Relaxed structures: Pd3In

In Pd3In, every Pd atom was replaced by Li or Pt. Each began in the structure of Pd3In, and the atoms and the lattice relaxed within its symmetry.

Pd3In (I4/mmm), relaxed in r2SCAN+SOC (our DFT code):
{"group": "I4/mmm", "cell": {"a": 4.121, "c": 7.528}, "sites": [["In", "2b", 0, 0, 0.5], ["Pd", "2a", 0, 0, 0], ["Pd", "4d", 0, 0.5, 0.25]]}

Pd3In (I4/mmm), relaxed in HSE06 (our DFT code):
{"group": "I4/mmm", "cell": {"a": 4.152, "c": 7.437}, "sites": [["In", "2b", 0, 0, 0.5], ["Pd", "2a", 0, 0, 0], ["Pd", "4d", 0, 0.5, 0.25]]}

Pd3In (I4/mmm), relaxed in HSE12s (our DFT code):
{"group": "I4/mmm", "cell": {"a": 4.146, "c": 7.439}, "sites": [["In", "2b", 0, 0, 0.5], ["Pd", "2a", 0, 0, 0], ["Pd", "4d", 0, 0.5, 0.25]]}

Pd3In (I4/mmm), relaxed in rev-vdW-DF2 (CP2K):
{"group": "I4/mmm", "cell": {"a": 4.143, "c": 7.601}, "sites": [["In", "2b", 0, 0, 0.5], ["Pd", "2a", 0, 0, 0], ["Pd", "4d", 0, 0.5, 0.25]]}

Li3In (I4/mmm), relaxed in r2SCAN (our DFT code) (doubtful):
{"group": "I4/mmm", "cell": {"a": 4.697, "c": 6.641}, "sites": [["In", "2b", 0, 0, 0.5], ["Li", "2a", 0, 0, 0], ["Li", "4d", 0, 0.5, 0.25]]}

Li3In (started in I4/mmm), relaxed in PBEsol (our DFT code):
{"group": "Fm-3m", "cell": {"a": 6.574}, "sites": [["In", "4b", 0, 0, 0.5], ["Li", "4a", 0, 0, 0], ["Li", "8c", 0.25, 0.25, 0.25]]}

Li3In (started in I4/mmm), relaxed in r2SCAN+SOC (our DFT code):
{"group": "Fm-3m", "cell": {"a": 6.638}, "sites": [["In", "4b", 0, 0, 0.5], ["Li", "4a", 0, 0, 0], ["Li", "8c", 0.25, 0.25, 0.25]]}

Li3In (started in I4/mmm), relaxed in HSE06 (our DFT code):
{"group": "Fm-3m", "cell": {"a": 6.643}, "sites": [["In", "4b", 0, 0, 0.5], ["Li", "4a", 0, 0, 0], ["Li", "8c", 0.25, 0.25, 0.25]]}

Li3In (started in I4/mmm), relaxed in HSE12s (our DFT code):
{"group": "Fm-3m", "cell": {"a": 6.664}, "sites": [["In", "4b", 0, 0, 0.5], ["Li", "4a", 0, 0, 0], ["Li", "8c", 0.25, 0.25, 0.25]]}

Li3In (started in I4/mmm), relaxed in rev-vdW-DF2 (CP2K):
{"group": "Fm-3m", "cell": {"a": 6.672}, "sites": [["In", "4b", 0, 0, 0.5], ["Li", "4a", 0, 0, 0], ["Li", "8c", 0.25, 0.25, 0.25]]}

Pt3In (I4/mmm), relaxed in r2SCAN (our DFT code):
{"group": "I4/mmm", "cell": {"a": 4.08, "c": 7.833}, "sites": [["In", "2b", 0, 0, 0.5], ["Pt", "2a", 0, 0, 0], ["Pt", "4d", 0, 0.5, 0.25]]}

Pt3In (I4/mmm), relaxed in PBEsol (our DFT code):
{"group": "I4/mmm", "cell": {"a": 4.06, "c": 7.785}, "sites": [["In", "2b", 0, 0, 0.5], ["Pt", "2a", 0, 0, 0], ["Pt", "4d", 0, 0.5, 0.25]]}

Pt3In (I4/mmm), relaxed in SOGGA (VASP):
{"group": "I4/mmm", "cell": {"a": 4.041, "c": 7.766}, "sites": [["In", "2b", 0, 0, 0.5], ["Pt", "2a", 0, 0, 0], ["Pt", "4d", 0, 0.5, 0.25]]}

Pt3In (I4/mmm), relaxed in r2SCAN+SOC (our DFT code):
{"group": "I4/mmm", "cell": {"a": 4.081, "c": 7.824}, "sites": [["In", "2b", 0, 0, 0.5], ["Pt", "2a", 0, 0, 0], ["Pt", "4d", 0, 0.5, 0.25]]}

Pt3In (I4/mmm), relaxed in HSE06 (our DFT code):
{"group": "I4/mmm", "cell": {"a": 4.099, "c": 7.727}, "sites": [["In", "2b", 0, 0, 0.5], ["Pt", "2a", 0, 0, 0], ["Pt", "4d", 0, 0.5, 0.25]]}

Pt3In (I4/mmm), relaxed in HSE12s (our DFT code):
{"group": "I4/mmm", "cell": {"a": 4.089, "c": 7.728}, "sites": [["In", "2b", 0, 0, 0.5], ["Pt", "2a", 0, 0, 0], ["Pt", "4d", 0, 0.5, 0.25]]}

Pt3In (I4/mmm), relaxed in rev-vdW-DF2 (CP2K):
{"group": "I4/mmm", "cell": {"a": 4.111, "c": 7.872}, "sites": [["In", "2b", 0, 0, 0.5], ["Pt", "2a", 0, 0, 0], ["Pt", "4d", 0, 0.5, 0.25]]}

Li3In (I4/mmm), held on the lattice of Pd3In, relaxed in r2SCAN (our DFT code):
{"group": "I4/mmm", "cell": {"a": 4.121, "c": 7.53}, "sites": [["In", "2b", 0, 0, 0.5], ["Li", "2a", 0, 0, 0], ["Li", "4d", 0, 0.5, 0.25]]}

Li3In (I4/mmm), held on the lattice of Pd3In, relaxed in PBEsol (our DFT code):
{"group": "I4/mmm", "cell": {"a": 4.086, "c": 7.496}, "sites": [["In", "2b", 0, 0, 0.5], ["Li", "2a", 0, 0, 0], ["Li", "4d", 0, 0.5, 0.25]]}

Li3In (I4/mmm), held on the lattice of Pd3In, relaxed in r2SCAN+SOC (our DFT code):
{"group": "I4/mmm", "cell": {"a": 4.121, "c": 7.528}, "sites": [["In", "2b", 0, 0, 0.5], ["Li", "2a", 0, 0, 0], ["Li", "4d", 0, 0.5, 0.25]]}

Li3In (I4/mmm), held on the lattice of Pd3In, relaxed in HSE06 (our DFT code):
{"group": "I4/mmm", "cell": {"a": 4.152, "c": 7.437}, "sites": [["In", "2b", 0, 0, 0.5], ["Li", "2a", 0, 0, 0], ["Li", "4d", 0, 0.5, 0.25]]}

Li3In (I4/mmm), held on the lattice of Pd3In, relaxed in HSE12s (our DFT code):
{"group": "I4/mmm", "cell": {"a": 4.146, "c": 7.439}, "sites": [["In", "2b", 0, 0, 0.5], ["Li", "2a", 0, 0, 0], ["Li", "4d", 0, 0.5, 0.25]]}

Li3In (I4/mmm), held on the lattice of Pd3In, relaxed in rev-vdW-DF2 (CP2K):
{"group": "I4/mmm", "cell": {"a": 4.143, "c": 7.601}, "sites": [["In", "2b", 0, 0, 0.5], ["Li", "2a", 0, 0, 0], ["Li", "4d", 0, 0.5, 0.25]]}
